Relaxed structures: W4SSe7

In W4SSe7, one W atom in 12 (site 3 of 4) was replaced by V, Mo or Ta. All runs used one cell of 36 atoms, in which the atoms and the lattice relaxed.

V substituting for W (site 3 of 4) in W4SSe7 (P3m1), 1 in 12, spin-polarized, relaxed in PBE+D3(BJ) (VASP):
{"group": "P31m", "cell": {"a": 5.66, "c": 25.184}, "sites": [["S", "3c", 0, 0.3269, 0.0612], ["Se", "1a", 0, 0, 0.3054], ["Se", "1a", 0, 0, 0.4395], ["Se", "1a", 0, 0, 0.8123], ["Se", "1a", 0, 0, 0.9464], ["Se", "2b", "1/3", "2/3", 0.3052], ["Se", "2b", "1/3", "2/3", 0.4395], ["Se", "2b", "1/3", "2/3", 0.8123], ["Se", "2b", "1/3", "2/3", 0.9465], ["Se", "3c", 0, 0.3271, 0.1859], ["Se", "3c", 0, 0.3333, 0.5589], ["Se", "3c", 0, 0.3333, 0.6931], ["V", "1a", 0, 0, 0.1198], ["W", "1a", 0, 0, 0.626], ["W", "2b", "1/3", "2/3", 0.1194], ["W", "2b", "1/3", "2/3", 0.626], ["W", "3c", 0, 0.3335, 0.8794], ["W", "3c", 0, 0.3335, 0.3724]]}

Mo substituting for W (site 3 of 4) in W4SSe7 (P3m1), 1 in 12, relaxed in PBE+D3(BJ) (VASP):
{"group": "P31m", "cell": {"a": 5.654, "c": 25.406}, "sites": [["Mo", "1a", 0, 0, 0.121], ["S", "3c", 0, 0.3342, 0.061], ["Se", "1a", 0, 0, 0.3068], ["Se", "1a", 0, 0, 0.4401], ["Se", "1a", 0, 0, 0.8112], ["Se", "1a", 0, 0, 0.9444], ["Se", "2b", "1/3", "2/3", 0.3068], ["Se", "2b", "1/3", "2/3", 0.4401], ["Se", "2b", "1/3", "2/3", 0.8112], ["Se", "2b", "1/3", "2/3", 0.9444], ["Se", "3c", 0, 0.3333, 0.1876], ["Se", "3c", 0, 0.3333, 0.559], ["Se", "3c", 0, 0.3333, 0.6923], ["W", "1a", 0, 0, 0.6256], ["W", "2b", "1/3", "2/3", 0.1207], ["W", "2b", "1/3", "2/3", 0.6256], ["W", "3c", 0, 0.3333, 0.8778], ["W", "3c", 0, 0.3333, 0.3734]]}

Ta substituting for W (site 3 of 4) in W4SSe7 (P3m1), 1 in 12, spin-polarized, relaxed in PBE+D3(BJ) (VASP):
{"group": "P31m", "cell": {"a": 5.68, "c": 25.241}, "sites": [["S", "3c", 0, 0.3394, 0.0597], ["Se", "1a", 0, 0, 0.3064], ["Se", "1a", 0, 0, 0.44], ["Se", "1a", 0, 0, 0.8116], ["Se", "1a", 0, 0, 0.9452], ["Se", "2b", "1/3", "2/3", 0.3065], ["Se", "2b", "1/3", "2/3", 0.44], ["Se", "2b", "1/3", "2/3", 0.8116], ["Se", "2b", "1/3", "2/3", 0.9452], ["Se", "3c", 0, "1/3", 0.5592], ["Se", "3c", 0, 0.3333, 0.6927], ["Se", "3c", 0, 0.3377, 0.1876], ["Ta", "1a", 0, 0, 0.1196], ["W", "1a", 0, 0, 0.6259], ["W", "2b", "1/3", "2/3", 0.1199], ["W", "2b", "1/3", "2/3", 0.6259], ["W", "3c", 0, 0.3333, 0.3733], ["W", "3c", 0, 0.3333, 0.8784]]}
